Crystal record: LaAgBi2 (P4/nmm)

This crystal was modelled from LaPdBi2 (P4/nmm) by replacing Pd by Ag.

How was it computed?
r2SCAN: meta-GGA DFT (our DFT code), gave the structure
HSE06: hybrid DFT (our DFT code), relaxed for itself
PBEsol: plane-wave DFT (our DFT code), relaxed for itself

Computing times, on virtual CPUs of a shared AMD EPYC server
Method | k-points | One run
r2SCAN (our DFT code) | 8×8×4 | 72 s on 1 CPU
r2SCAN (VASP) | 8×8×4 | not given
PBEsol (our DFT code) | 8×8×4 | 50 s on 1 CPU
r2SCAN+SOC (our DFT code) | 8×8×4 | 85 s on 2 CPUs
HSE06 (our DFT code) | 7×7×3 | 46 s on 6 CPUs
One run is the wall time to compute the 8-atom cell from scratch, at fixed geometry with those k-points, plus any analysis of its bands, orbitals and charges, which differs between methods.

HSE06 tends to make a metal's bands too wide and its moments too large, so a GGA is often nearer to measurement. The density of states is a broadened average over interpolated bands, and can be 20% or more from the value at the Fermi level itself.

Where are the atoms?
The crystal is tetragonal (P4/nmm). Its primitive cell in POSCAR format:
LaAgBi2
1.0
4.5624 0 0
0 4.5624 0
0 0 11.009
Ag La Bi
2 2 4
Direct
0 0 0
0.5 0.5 0
0.5 0 0.2538
0 0.5 0.7462
0 0 0.5
0.5 0.5 0.5
0.5 0 0.827
0 0.5 0.173

What does the calculation predict?
Property | Method and value
Formation energy (eV/atom) | r2SCAN gives −0.684, HSE06 gives −0.727, PBEsol gives −0.629
Volume per atom (Å³) | r2SCAN gives 28.65, HSE06 gives 28.30, PBEsol gives 27.18
Bulk modulus (GPa) | HSE06 gives 58, PBEsol gives 63
Density of states at E_F (states/eV per atom) | r2SCAN gives 0.30, HSE06 gives 0.24, PBEsol gives 0.37
Shear modulus (GPa) | HSE06 gives 27, PBEsol gives 29
Debye temperature from elasticity (K) | HSE06 gives 181, PBEsol gives 186

It has no band gap in r2SCAN. It has none in HSE06 either.

What has been measured?
The measured lattice constant a is 4.582 Å (Wang et al., 2013), while r2SCAN gives 4.562 Å. The measured lattice constant c is 10.62 Å (Wang et al., 2013), while r2SCAN gives 11.009 Å. The measured volume per atom is 27.87 Å³ (Wang et al., 2013), while r2SCAN gives 28.65 Å³.

What is known of its stability?
At 0 K, r2SCAN finds no imaginary vibration at the zone centre.